Relaxed structures from a DFT study of Ta on Si's site in Si (Fd-3m)

They can include metastable forms, forms that only their symmetry keeps from distorting, and reference structures, such as a clean host or a free molecule. Many lattices were held, and may come from another functional.

A supercell with the defect (63 Si and 1 Ta atoms, charge -1, net moment 2 μB), relaxed in r2SCAN:
64
Lattice="0 0 10.8796 0 -10.8796 0 10.8796 0 0" pbc="T T T"
Ta 0.68 -10.2 0.682
Si 6.12 -10.2 0.682
Si 3.421 -7.459 0.678
Si 8.818 -7.458 0.686
Si 0.68 -4.76 0.682
Si 6.12 -4.76 0.682
Si 3.421 -2.062 0.686
Si 8.818 -2.062 0.678
Si 4.758 -8.841 2.041
Si 2.039 -6.122 2.041
Si 7.467 -6.107 2.038
Si 4.773 -3.413 2.038
Si 10.201 -3.398 2.041
Si 7.481 -0.679 2.041
Si 10.126 -8.766 2.115
Si 2.113 -0.754 2.115
Si 3.421 -10.204 3.423
Si 8.818 -10.196 3.423
Si 0.676 -7.459 3.423
Si 6.12 -7.483 3.399
Si 3.397 -4.76 3.399
Si 8.842 -4.76 3.399
Si 0.684 -2.062 3.423
Si 6.119 -2.037 3.399
Si 2.039 -8.841 4.76
Si 7.467 -8.844 4.775
Si 4.758 -6.122 4.76
Si 10.204 -6.107 4.775
Si 2.036 -3.413 4.775
Si 7.482 -3.398 4.76
Si 4.773 -0.676 4.775
Si 10.201 -0.679 4.76
Si 0.68 -10.2 6.122
Si 6.12 -10.2 6.122
Si 3.397 -7.483 6.122
Si 8.842 -7.482 6.121
Si 0.68 -4.76 6.122
Si 6.12 -4.76 6.122
Si 3.397 -2.037 6.121
Si 8.842 -2.037 6.122
Si 4.773 -8.844 7.469
Si 10.201 -8.841 7.483
Si 2.036 -6.107 7.469
Si 7.481 -6.122 7.483
Si 4.758 -3.398 7.483
Si 10.204 -3.413 7.469
Si 2.039 -0.679 7.483
Si 7.467 -0.676 7.469
Si 3.421 -10.196 8.82
Si 8.818 -10.204 8.82
Si 0.684 -7.458 8.82
Si 6.119 -7.482 8.844
Si 3.397 -4.76 8.844
Si 8.842 -4.76 8.844
Si 0.676 -2.062 8.82
Si 6.12 -2.037 8.844
Si 2.113 -8.767 10.128
Si 10.126 -0.754 10.128
Si 7.481 -8.841 10.203
Si 4.773 -6.107 10.206
Si 10.201 -6.122 10.203
Si 2.039 -3.398 10.203
Si 7.467 -3.413 10.206
Si 4.758 -0.679 10.203

A supercell with the defect (215 Si and 1 Ta atoms, charge -1, net moment 2 μB), relaxed in r2SCAN:
216
Lattice="0 0 16.3194 0 -16.3194 0 16.3194 0 0" pbc="T T T"
Ta 0.676 -15.636 0.683
Si 6.118 -15.64 0.68
Si 11.563 -15.64 0.679
Si 3.425 -12.897 0.676
Si 8.84 -12.92 0.68
Si 14.252 -12.892 0.685
Si 0.681 -10.203 0.679
Si 6.134 -10.186 0.68
Si 11.545 -10.185 0.68
Si 3.401 -7.48 0.68
Si 8.84 -7.48 0.679
Si 14.279 -7.48 0.68
Si 0.68 -4.758 0.68
Si 6.135 -4.775 0.68
Si 11.546 -4.774 0.68
Si 3.427 -2.067 0.684
Si 14.256 -2.065 0.676
Si 8.84 -2.041 0.68
Si 4.758 -14.28 2.039
Si 10.201 -14.28 2.04
Si 2.038 -11.562 2.039
Si 7.48 -11.558 2.041
Si 12.898 -11.538 2.035
Si 4.761 -8.839 2.041
Si 10.192 -8.832 2.041
Si 15.64 -8.841 2.04
Si 2.04 -6.118 2.04
Si 7.486 -6.126 2.041
Si 12.918 -6.12 2.041
Si 4.781 -3.421 2.035
Si 10.199 -3.401 2.041
Si 15.64 -3.398 2.039
Si 7.478 -0.68 2.04
Si 12.922 -0.679 2.039
Si 15.557 -14.197 2.122
Si 2.116 -0.757 2.113
Si 3.425 -15.643 3.423
Si 8.84 -15.64 3.4
Si 14.252 -15.635 3.427
Si 0.675 -12.892 3.427
Si 6.118 -12.923 3.397
Si 11.56 -12.919 3.4
Si 3.397 -10.202 3.397
Si 8.84 -10.199 3.4
Si 14.279 -10.2 3.4
Si 0.68 -7.48 3.4
Si 6.12 -7.48 3.4
Si 11.559 -7.48 3.4
Si 3.4 -4.759 3.4
Si 8.84 -4.76 3.4
Si 14.283 -4.758 3.397
Si 0.684 -2.065 3.423
Si 6.119 -2.04 3.4
Si 11.562 -2.037 3.397
Si 2.038 -14.28 4.757
Si 7.48 -14.278 4.761
Si 12.898 -14.284 4.782
Si 4.757 -11.561 4.758
Si 10.199 -11.559 4.76
Si 15.644 -11.538 4.782
Si 2.04 -8.839 4.761
Si 7.479 -8.84 4.76
Si 12.919 -8.839 4.76
Si 4.759 -6.119 4.76
Si 10.2 -6.119 4.76
Si 15.638 -6.12 4.761
Si 2.034 -3.419 4.781
Si 7.479 -3.399 4.76
Si 12.921 -3.398 4.758
Si 4.779 -0.674 4.781
Si 10.199 -0.68 4.761
Si 15.64 -0.679 4.757
Si 0.681 -15.64 6.117
Si 6.134 -15.64 6.133
Si 11.545 -15.639 6.135
Si 3.397 -12.923 6.118
Si 8.84 -12.919 6.12
Si 14.279 -12.919 6.119
Si 0.68 -10.185 6.134
Si 6.118 -10.202 6.118
Si 11.56 -10.2 6.119
Si 3.401 -7.48 6.12
Si 8.84 -7.48 6.119
Si 14.279 -7.48 6.12
Si 0.68 -4.774 6.133
Si 6.119 -4.76 6.119
Si 11.562 -4.758 6.118
Si 3.401 -2.041 6.119
Si 8.84 -2.041 6.12
Si 14.283 -2.037 6.118
Si 4.761 -14.278 7.481
Si 10.192 -14.278 7.487
Si 15.64 -14.28 7.479
Si 2.04 -11.558 7.481
Si 7.479 -11.559 7.479
Si 12.919 -11.559 7.48
Si 4.76 -8.84 7.479
Si 10.2 -8.84 7.48
Si 15.638 -8.832 7.487
Si 2.041 -6.126 7.486
Si 7.479 -6.119 7.48
Si 12.919 -6.119 7.479
Si 4.759 -3.399 7.479
Si 10.2 -3.4 7.479
Si 15.638 -3.401 7.481
Si 2.04 -0.68 7.479
Si 7.486 -0.681 7.486
Si 12.918 -0.68 7.481
Si 3.401 -15.64 8.839
Si 8.84 -15.64 8.839
Si 14.279 -15.64 8.839
Si 0.68 -12.92 8.839
Si 6.12 -12.919 8.84
Si 11.559 -12.919 8.84
Si 3.401 -10.2 8.839
Si 8.84 -10.2 8.839
Si 14.279 -10.199 8.84
Si 0.681 -7.48 8.839
Si 6.12 -7.48 8.839
Si 11.56 -7.48 8.839
Si 3.401 -4.76 8.839
Si 8.84 -4.76 8.839
Si 14.279 -4.76 8.84
Si 0.68 -2.041 8.839
Si 6.12 -2.041 8.839
Si 11.56 -2.041 8.839
Si 2.04 -14.279 10.201
Si 7.486 -14.278 10.193
Si 12.918 -14.278 10.199
Si 4.759 -11.56 10.201
Si 10.2 -11.559 10.201
Si 15.638 -11.558 10.199
Si 2.041 -8.833 10.193
Si 7.479 -8.84 10.2
Si 12.919 -8.84 10.201
Si 4.76 -6.119 10.201
Si 10.2 -6.119 10.2
Si 15.638 -6.127 10.193
Si 2.04 -3.401 10.199
Si 7.479 -3.4 10.201
Si 12.92 -3.399 10.201
Si 4.761 -0.681 10.199
Si 10.193 -0.681 10.193
Si 15.639 -0.68 10.201
Si 6.135 -15.64 11.545
Si 11.546 -15.64 11.545
Si 0.68 -10.186 11.545
Si 0.68 -4.775 11.545
Si 0.68 -15.64 11.561
Si 3.4 -12.919 11.56
Si 8.84 -12.919 11.559
Si 14.283 -12.923 11.561
Si 6.119 -10.2 11.56
Si 11.562 -10.202 11.561
Si 3.401 -7.48 11.559
Si 8.84 -7.48 11.56
Si 14.279 -7.48 11.559
Si 6.118 -4.758 11.561
Si 11.56 -4.76 11.56
Si 3.397 -2.037 11.56
Si 8.84 -2.041 11.559
Si 14.279 -2.041 11.56
Si 4.781 -14.284 12.898
Si 10.199 -14.278 12.918
Si 15.64 -14.28 12.922
Si 7.479 -11.56 12.92
Si 12.921 -11.561 12.922
Si 2.034 -11.538 12.9
Si 4.759 -8.84 12.92
Si 10.2 -8.84 12.919
Si 15.638 -8.839 12.918
Si 2.04 -6.121 12.918
Si 7.479 -6.119 12.919
Si 12.92 -6.119 12.92
Si 4.757 -3.397 12.922
Si 10.2 -3.399 12.92
Si 15.645 -3.421 12.899
Si 2.039 -0.678 12.922
Si 7.481 -0.681 12.918
Si 12.898 -0.674 12.9
Si 3.427 -15.635 14.252
Si 8.84 -15.639 14.279
Si 14.256 -15.643 14.254
Si 0.684 -12.897 14.254
Si 6.119 -12.919 14.279
Si 11.562 -12.923 14.282
Si 3.401 -10.2 14.279
Si 8.84 -10.2 14.278
Si 14.283 -10.202 14.282
Si 0.68 -7.48 14.279
Si 6.12 -7.48 14.278
Si 11.56 -7.48 14.278
Si 3.397 -4.759 14.282
Si 8.84 -4.76 14.278
Si 14.279 -4.759 14.279
Si 0.676 -2.067 14.252
Si 6.119 -2.037 14.282
Si 11.56 -2.041 14.279
Si 7.478 -14.279 15.64
Si 12.922 -14.28 15.641
Si 2.116 -14.207 15.563
Si 10.199 -11.558 15.639
Si 15.64 -11.562 15.641
Si 4.779 -11.538 15.646
Si 2.04 -8.841 15.64
Si 7.486 -8.833 15.638
Si 12.918 -8.839 15.639
Si 4.761 -6.121 15.639
Si 10.193 -6.126 15.638
Si 15.639 -6.118 15.64
Si 2.039 -3.398 15.641
Si 7.481 -3.401 15.639
Si 12.898 -3.419 15.645
Si 15.567 -0.757 15.563
Si 4.758 -0.678 15.641
Si 10.201 -0.68 15.64

A supercell with the defect (63 Si and 1 Ta atoms, charge -1, net moment 2 μB), relaxed in HSE06 with r2SCAN's correction to the forces for the k-mesh:
64
Lattice="0 0 10.8634 0 -10.8634 0 10.8634 0 0" pbc="T T T"
Ta 0.678 -10.184 0.68
Si 6.111 -10.185 0.678
Si 3.418 -7.447 0.673
Si 8.805 -7.447 0.682
Si 0.68 -4.754 0.678
Si 6.112 -4.754 0.678
Si 3.418 -2.061 0.682
Si 8.805 -2.06 0.673
Si 4.749 -8.827 2.037
Si 2.034 -6.112 2.036
Si 7.454 -6.096 2.034
Si 4.765 -3.407 2.034
Si 10.185 -3.391 2.037
Si 7.47 -0.677 2.036
Si 10.107 -8.749 2.114
Si 2.111 -0.753 2.111
Si 3.418 -10.19 3.416
Si 8.805 -10.181 3.417
Si 6.112 -7.472 3.391
Si 0.676 -7.447 3.417
Si 3.393 -4.754 3.391
Si 8.83 -4.754 3.391
Si 0.685 -2.06 3.416
Si 6.112 -2.035 3.391
Si 2.034 -8.827 4.752
Si 7.454 -8.83 4.767
Si 4.75 -6.112 4.752
Si 10.188 -6.096 4.767
Si 2.032 -3.407 4.767
Si 7.47 -3.392 4.752
Si 4.765 -0.674 4.767
Si 10.185 -0.677 4.752
Si 0.68 -10.185 6.11
Si 6.112 -10.185 6.11
Si 3.393 -7.473 6.11
Si 8.83 -7.472 6.109
Si 0.68 -4.754 6.11
Si 6.112 -4.754 6.109
Si 3.393 -2.035 6.109
Si 8.83 -2.035 6.11
Si 4.765 -8.83 7.456
Si 10.185 -8.827 7.472
Si 2.033 -6.097 7.456
Si 7.469 -6.112 7.471
Si 4.75 -3.392 7.471
Si 10.188 -3.407 7.456
Si 2.035 -0.677 7.472
Si 7.455 -0.675 7.456
Si 3.418 -10.181 8.803
Si 8.805 -10.19 8.804
Si 6.112 -7.472 8.828
Si 0.685 -7.447 8.804
Si 3.393 -4.754 8.828
Si 8.83 -4.754 8.828
Si 0.676 -2.06 8.803
Si 6.112 -2.035 8.828
Si 2.111 -8.753 10.111
Si 10.111 -0.753 10.111
Si 7.47 -8.827 10.187
Si 4.765 -6.097 10.189
Si 10.185 -6.112 10.187
Si 2.035 -3.392 10.187
Si 7.454 -3.407 10.189
Si 4.75 -0.677 10.187

A supercell with the defect (63 Si and 1 Ta atoms, charge -1, net moment 2 μB), relaxed in PBEsol with r2SCAN's correction to the forces for the k-mesh:
64
Lattice="0 0 10.8716 0 -10.8716 0 10.8716 0 0" pbc="T T T"
Ta 0.683 -10.196 0.676
Si 6.117 -10.193 0.678
Si 3.42 -7.455 0.681
Si 8.815 -7.456 0.678
Si 0.681 -4.758 0.678
Si 6.117 -4.758 0.68
Si 3.42 -2.061 0.68
Si 8.814 -2.061 0.681
Si 4.756 -8.834 2.037
Si 2.036 -6.114 2.038
Si 7.462 -6.103 2.037
Si 4.768 -3.409 2.038
Si 10.193 -3.397 2.037
Si 7.473 -0.677 2.038
Si 10.126 -8.767 2.105
Si 2.108 -0.749 2.113
Si 3.42 -10.191 3.417
Si 8.815 -10.194 3.416
Si 0.681 -7.456 3.416
Si 6.116 -7.478 3.393
Si 3.395 -4.756 3.394
Si 8.837 -4.757 3.393
Si 0.678 -2.061 3.417
Si 6.115 -2.036 3.394
Si 2.036 -8.833 4.757
Si 7.462 -8.835 4.768
Si 4.754 -6.115 4.756
Si 10.194 -6.103 4.768
Si 2.033 -3.408 4.771
Si 7.474 -3.395 4.756
Si 4.767 -0.674 4.771
Si 10.192 -0.677 4.757
Si 0.681 -10.193 6.114
Si 6.117 -10.192 6.114
Si 3.395 -7.477 6.115
Si 8.837 -7.478 6.114
Si 0.679 -4.758 6.114
Si 6.116 -4.757 6.114
Si 3.396 -2.037 6.114
Si 8.836 -2.036 6.115
Si 4.768 -8.833 7.462
Si 10.193 -8.834 7.474
Si 2.033 -6.101 7.463
Si 7.474 -6.115 7.477
Si 4.754 -3.395 7.476
Si 10.192 -3.409 7.462
Si 2.036 -0.677 7.476
Si 7.46 -0.675 7.463
Si 3.42 -10.192 8.811
Si 8.814 -10.191 8.811
Si 0.678 -7.455 8.811
Si 6.115 -7.477 8.835
Si 3.396 -4.757 8.835
Si 8.836 -4.756 8.835
Si 0.679 -2.061 8.811
Si 6.116 -2.037 8.835
Si 2.107 -8.759 10.123
Si 10.118 -0.749 10.123
Si 7.473 -8.833 10.195
Si 4.767 -6.101 10.197
Si 10.192 -6.114 10.195
Si 2.036 -3.396 10.195
Si 7.46 -3.408 10.197
Si 4.755 -0.677 10.195
